Computed properties of ZrAl8 (I4/mmm)

ZrAl8 was derived from TiGa8 (I4/mmm; itself made from TiPt8 by substitution) by replacing Ti by Zr, then replacing Ga by Al.

How was it computed?
PBE: plane-wave DFT (VASP), gave the structure
PET-OMat-S: machine-learned potential, relaxed for itself

Computing times, on virtual CPUs of a shared server
Method | k-points | One run
PBE (VASP) | 8×8×8 | 2.4 min on 1 CPU
PET-OMat-S | n/a | under 1 s on 1 CPU
One run is the wall time to compute the 9-atom cell from scratch, at fixed geometry with those k-points, plus any analysis of its bands, orbitals and charges, which differs between methods.

A machine-learned potential finds that this structure, once disturbed, distorts and gains at least 10 meV per atom. The density of states is a broadened average over interpolated bands, and can be 20% or more from the value at the Fermi level itself.

What does the calculation predict?
Formation energy (eV/atom): PBE gives −0.117, PET-OMat-S gives −0.120
Volume per atom (Å³): PBE gives 17.15, PET-OMat-S gives 17.15
Density of states at E_F (states/eV per atom): PBE gives 0.51

It has no band gap in PBE, and the states at the Fermi level are mainly Zr d and Al p.

What is known of its stability?
At 0 K, PET-OMat-S finds it unstable against strain.

Where are the atoms?
The crystal is tetragonal (I4/mmm). Its primitive cell in extended XYZ format, in Å:
9
Lattice="-4.3811 4.3811 2.0103 4.3811 -4.3811 2.0103 4.3811 4.3811 -2.0103" pbc="T T T"
Zr 0 0 0
Al 2.896 2.896 0
Al 1.485 1.485 2.01
Al -1.485 1.485 2.01
Al 5.813 0 0
Al 0 2.949 0
Al 0 5.813 0
Al 2.949 0 0
Al 1.485 -1.485 2.01